Relaxed structures: CdSe

Films of CdSe with (11-20) faces were cut to different thicknesses. Each has the bulk's composition, and bare surfaces. The in-plane lattice was held at the bulk's, and all atoms relaxed.

CdSe (P63/mmc), relaxed in PBEsol (CP2K):
{"group": "P6_3/mmc", "cell": {"a": 4.02, "c": 6.622}, "sites": [["Cd", "2a", 0, 0, 0], ["Se", "2c", "1/3", "2/3", 0.25]]}

The (11-20) surface of CdSe (P63/mmc), 4.1 Å film, relaxed in PBE (our DFT code):
8
Lattice="6.6969 0 0 0 7.0383 0 0 0 15.0317" pbc="T T F"
Se 5.023 1.76 6.17
Se 1.674 5.279 6.17
Cd 0 0 7.516
Cd 3.348 0 7.516
Cd 0 3.519 7.516
Cd 3.348 3.519 7.516
Se 1.674 1.76 8.862
Se 5.023 5.279 8.862

The (11-20) surface of CdSe (P63/mmc), 4.1 Å film, relaxed in PBEsol (CP2K):
8
Lattice="6.6225 0 0 0 6.9639 0 0 0 15.0317" pbc="T T F"
Se 4.967 1.741 6.144
Se 1.656 5.223 6.144
Cd 0 0 7.516
Cd 3.311 0 7.516
Cd 0 3.482 7.516
Cd 3.311 3.482 7.516
Se 1.656 1.741 8.887
Se 4.967 5.223 8.887

The (11-20) surface of CdSe (P63/mmc), 6.1 Å film, relaxed in PBE (our DFT code):
12
Lattice="6.6969 0 0 0 7.0383 0 0 0 17.0635" pbc="T T F"
Se 5.023 1.628 6.112
Se 1.674 5.41 6.112
Cd 0 3.519 6.471
Cd 3.348 3.519 6.471
Cd 0 0 8.532
Cd 3.348 0 8.532
Se 1.674 1.974 8.532
Se 5.023 5.065 8.532
Cd 0 3.519 10.593
Cd 3.348 3.519 10.593
Se 5.023 1.628 10.951
Se 1.674 5.41 10.951

The (11-20) surface of CdSe (P63/mmc), 6.1 Å film, relaxed in PBEsol (CP2K):
12
Lattice="6.6225 0 0 0 6.9639 0 0 0 17.0635" pbc="T T F"
Se 4.967 1.547 6.189
Se 1.656 5.417 6.189
Cd 0 3.482 6.578
Cd 3.311 3.482 6.578
Cd 0 0 8.532
Cd 3.311 0 8.532
Se 1.656 2.028 8.532
Se 4.967 4.936 8.532
Cd 0 3.482 10.485
Cd 3.311 3.482 10.485
Se 4.967 1.547 10.874
Se 1.656 5.417 10.874

The (11-20) surface of CdSe (P63/mmc), 8.1 Å film, relaxed in PBE (our DFT code):
16
Lattice="6.6969 0 0 0 7.0383 0 0 0 19.0952" pbc="T T F"
Se 5.023 1.759 5.76
Se 1.674 5.279 5.76
Cd 0 0 7.112
Cd 3.348 0 7.112
Cd 0 3.519 7.112
Cd 3.348 3.519 7.112
Se 1.674 1.76 8.449
Se 5.023 5.279 8.449
Se 5.023 1.76 10.646
Se 1.674 5.279 10.646
Cd 0 0 11.984
Cd 3.348 0 11.984
Cd 0 3.519 11.983
Cd 3.348 3.519 11.983
Se 1.674 1.76 13.335
Se 5.023 5.279 13.335

The (11-20) surface of CdSe (P63/mmc), 8.1 Å film, relaxed in PBEsol (CP2K):
16
Lattice="6.6225 0 0 0 6.9639 0 0 0 19.0952" pbc="T T F"
Se 4.967 1.741 5.955
Se 1.656 5.223 5.955
Cd 0 0 7.337
Cd 3.311 0 7.337
Cd 0 3.482 7.337
Cd 3.311 3.482 7.337
Se 1.656 1.741 8.698
Se 4.967 5.223 8.698
Se 4.967 1.741 10.397
Se 1.656 5.223 10.397
Cd 0 0 11.758
Cd 3.311 0 11.758
Cd 0 3.482 11.758
Cd 3.311 3.482 11.758
Se 1.656 1.741 13.14
Se 4.967 5.223 13.14

The (11-20) surface of CdSe (P63/mmc), 10.2 Å film, relaxed in PBE (our DFT code):
20
Lattice="6.6969 0 0 0 7.0383 0 0 0 21.1269" pbc="T T F"
Se 5.023 1.718 5.361
Se 1.674 5.32 5.361
Cd 0 3.519 6.625
Cd 3.348 3.519 6.625
Cd 0 0 6.799
Cd 3.348 0 6.799
Se 1.674 1.81 8.043
Se 5.023 5.228 8.043
Se 5.023 1.664 10.563
Cd 0 3.519 10.563
Cd 3.348 3.519 10.563
Se 1.674 5.375 10.563
Se 1.674 1.81 13.083
Se 5.023 5.228 13.083
Cd 0 0 14.328
Cd 3.348 0 14.328
Cd 0 3.519 14.502
Cd 3.348 3.519 14.502
Se 5.023 1.718 15.766
Se 1.674 5.32 15.766

The (11-20) surface of CdSe (P63/mmc), 10.2 Å film, relaxed in r2SCAN (our DFT code):
20
Lattice="6.6627 0 0 0 6.9585 0 0 0 21.1269" pbc="T T F"
Se 4.997 1.659 5.661
Se 1.666 5.299 5.661
Cd 0 3.479 6.802
Cd 3.331 3.479 6.802
Cd 0 0 7.169
Cd 3.331 0 7.169
Se 1.666 1.834 8.27
Se 4.997 5.124 8.27
Se 4.997 1.61 10.563
Cd 0 3.479 10.563
Cd 3.331 3.479 10.563
Se 1.666 5.349 10.563
Se 1.666 1.834 12.857
Se 4.997 5.124 12.857
Cd 0 0 13.957
Cd 3.331 0 13.957
Cd 0 3.479 14.324
Cd 3.331 3.479 14.324
Se 4.997 1.659 15.466
Se 1.666 5.299 15.466

The (11-20) surface of CdSe (P63/mmc), 10.2 Å film, relaxed in PBEsol (CP2K):
20
Lattice="6.6225 0 0 0 6.9639 0 0 0 21.1269" pbc="T T F"
Se 4.967 1.676 5.678
Se 1.656 5.287 5.678
Cd 0 3.482 6.928
Cd 3.311 3.482 6.928
Cd 0 0 7.181
Cd 3.311 0 7.181
Se 1.656 1.815 8.393
Se 4.967 5.149 8.393
Se 4.967 1.575 10.563
Cd 0 3.482 10.563
Cd 3.311 3.482 10.563
Se 1.656 5.389 10.563
Se 1.656 1.815 12.734
Se 4.967 5.149 12.734
Cd 0 0 13.946
Cd 3.311 0 13.946
Cd 0 3.482 14.199
Cd 3.311 3.482 14.199
Se 4.967 1.676 15.449
Se 1.656 5.287 15.449
